Relaxed structures: CoAg

In CoAg, one Ag atom in 27 (next to 9 Ag and 3 Co) was replaced by Zn or Cd. All runs used one cell of 54 atoms, in which the atoms and the lattice relaxed.

CoAg (P-6m2), spin-polarized, relaxed in PBEsol:
{"group": "P-6m2", "cell": {"a": 2.693, "c": 13.066}, "sites": [["Ag", "1d", "1/3", "2/3", 0.5], ["Ag", "2g", 0, 0, 0.3109], ["Co", "1a", 0, 0, 0], ["Co", "2h", "1/3", "2/3", 0.1398]]}

CoAg (P-6m2), spin-polarized, relaxed in r2SCAN:
{"group": "P-6m2", "cell": {"a": 2.754, "c": 13.043}, "sites": [["Ag", "1d", "1/3", "2/3", 0.5], ["Ag", "2g", 0, 0, 0.3096], ["Co", "1a", 0, 0, 0], ["Co", "2h", "1/3", "2/3", 0.1363]]}

Zn substituting for Ag (next to 9 Ag and 3 Co) in CoAg (P-6m2), 1 in 27, spin-polarized, relaxed in PBEsol:
{"group": "P3m1", "cell": {"a": 8.059, "c": 13.066}, "sites": [["Ag", "1a", 0, 0, 0.6862], ["Ag", "1b", "1/3", "2/3", 0.311], ["Ag", "1b", "1/3", "2/3", 0.6898], ["Ag", "1c", "2/3", "1/3", 0.3112], ["Ag", "1c", "2/3", "1/3", 0.6914], ["Ag", "3d", 0.1108, 0.2216, 0.4971], ["Ag", "3d", 0.1111, 0.5556, 0.5], ["Ag", "3d", 0.4447, 0.2224, 0.5011], ["Ag", "6e", 0.0001, 0.3333, 0.6888], ["Ag", "6e", 0.3304, 0.0002, 0.3114], ["Co", "1a", 0, 0, 0.0006], ["Co", "1b", "1/3", "2/3", 0.0003], ["Co", "1c", "2/3", "1/3", 0], ["Co", "3d", 0.1097, 0.2195, 0.1418], ["Co", "3d", 0.11, 0.555, 0.8605], ["Co", "3d", 0.11, 0.22, 0.8594], ["Co", "3d", 0.1101, 0.555, 0.1403], ["Co", "3d", 0.442, 0.221, 0.861], ["Co", "3d", 0.444, 0.222, 0.1398], ["Co", "6e", 0.0026, 0.333, 0.0004], ["Zn", "1a", 0, 0, 0.3026]]}

Zn substituting for Ag (next to 9 Ag and 3 Co) in CoAg (P-6m2), 1 in 27, spin-polarized, relaxed in r2SCAN (doubtful: the cells may differ in a second way, such as a distortion that only some of them made, so their differences needn't come from the stated change):
{"group": "P3m1", "cell": {"a": 8.216, "c": 13.093}, "sites": [["Ag", "1a", 0, 0, 0.6876], ["Ag", "1b", "1/3", "2/3", 0.3107], ["Ag", "1b", "1/3", "2/3", 0.6873], ["Ag", "1c", "2/3", "1/3", 0.3079], ["Ag", "1c", "2/3", "1/3", 0.6976], ["Ag", "3d", 0.1107, 0.2214, 0.497], ["Ag", "3d", 0.1107, 0.5554, 0.4993], ["Ag", "3d", 0.4453, 0.2227, 0.5016], ["Ag", "6e", 0.3302, 0.0006, 0.3101], ["Ag", "6e", 0.3332, 0.0001, 0.6897], ["Co", "1a", 0, 0, 0.9986], ["Co", "1b", "1/3", "2/3", 0.0015], ["Co", "1c", "2/3", "1/3", 0.996], ["Co", "3d", 0.1067, 0.2135, 0.1394], ["Co", "3d", 0.1082, 0.5541, 0.1398], ["Co", "3d", 0.1098, 0.2197, 0.863], ["Co", "3d", 0.1144, 0.5572, 0.8613], ["Co", "3d", 0.4336, 0.2168, 0.8661], ["Co", "3d", 0.444, 0.222, 0.1339], ["Co", "6e", 0.0151, 0.3447, 0.0009], ["Zn", "1a", 0, 0, 0.304]]}

Cd substituting for Ag (next to 9 Ag and 3 Co) in CoAg (P-6m2), 1 in 27, spin-polarized, relaxed in PBEsol:
{"group": "P3m1", "cell": {"a": 8.087, "c": 13.079}, "sites": [["Ag", "1a", 0, 0, 0.6909], ["Ag", "1b", "1/3", "2/3", 0.3115], ["Ag", "1b", "1/3", "2/3", 0.6883], ["Ag", "1c", "2/3", "1/3", 0.3109], ["Ag", "1c", "2/3", "1/3", 0.6881], ["Ag", "3d", 0.1111, 0.5555, 0.5003], ["Ag", "3d", 0.1112, 0.2225, 0.5014], ["Ag", "3d", 0.4444, 0.2222, 0.5], ["Ag", "6e", 0.0001, 0.3341, 0.3113], ["Ag", "6e", 0.3333, 0, 0.6895], ["Cd", "1a", 0, 0, 0.3082], ["Co", "1a", 0, 0, 0.0011], ["Co", "1b", "1/3", "2/3", 0.9996], ["Co", "1c", "2/3", "1/3", 0.0004], ["Co", "3d", 0.1116, 0.2231, 0.8613], ["Co", "3d", 0.1124, 0.5562, 0.1397], ["Co", "3d", 0.1126, 0.5563, 0.8596], ["Co", "3d", 0.1144, 0.2289, 0.138], ["Co", "3d", 0.444, 0.222, 0.14], ["Co", "3d", 0.4462, 0.2231, 0.8597], ["Co", "6e", 0.3372, 0.0025, 0.9993]]}

Cd substituting for Ag (next to 9 Ag and 3 Co) in CoAg (P-6m2), 1 in 27, spin-polarized, relaxed in r2SCAN (doubtful: the cells may differ in a second way, such as a distortion that only some of them made, so their differences needn't come from the stated change):
{"group": "P3m1", "cell": {"a": 8.255, "c": 13.091}, "sites": [["Ag", "1a", 0, 0, 0.6963], ["Ag", "1b", "1/3", "2/3", 0.3115], ["Ag", "1b", "1/3", "2/3", 0.6885], ["Ag", "1c", "2/3", "1/3", 0.3115], ["Ag", "1c", "2/3", "1/3", 0.6879], ["Ag", "3d", 0.1109, 0.5554, 0.5003], ["Ag", "3d", 0.1109, 0.2219, 0.5016], ["Ag", "3d", 0.4441, 0.222, 0.4999], ["Ag", "6e", 0.0003, 0.3333, 0.6905], ["Ag", "6e", 0.0005, 0.3343, 0.3099], ["Cd", "1a", 0, 0, 0.3042], ["Co", "1a", 0, 0, 0.0001], ["Co", "1b", "1/3", "2/3", 0.9993], ["Co", "1c", "2/3", "1/3", 0.0001], ["Co", "3d", 0.1142, 0.2284, 0.8668], ["Co", "3d", 0.1146, 0.5573, 0.8626], ["Co", "3d", 0.115, 0.5575, 0.1367], ["Co", "3d", 0.1153, 0.2307, 0.1325], ["Co", "3d", 0.4453, 0.2227, 0.1388], ["Co", "3d", 0.4464, 0.2232, 0.8609], ["Co", "6e", 0.3494, 0.012, 0.9997]]}
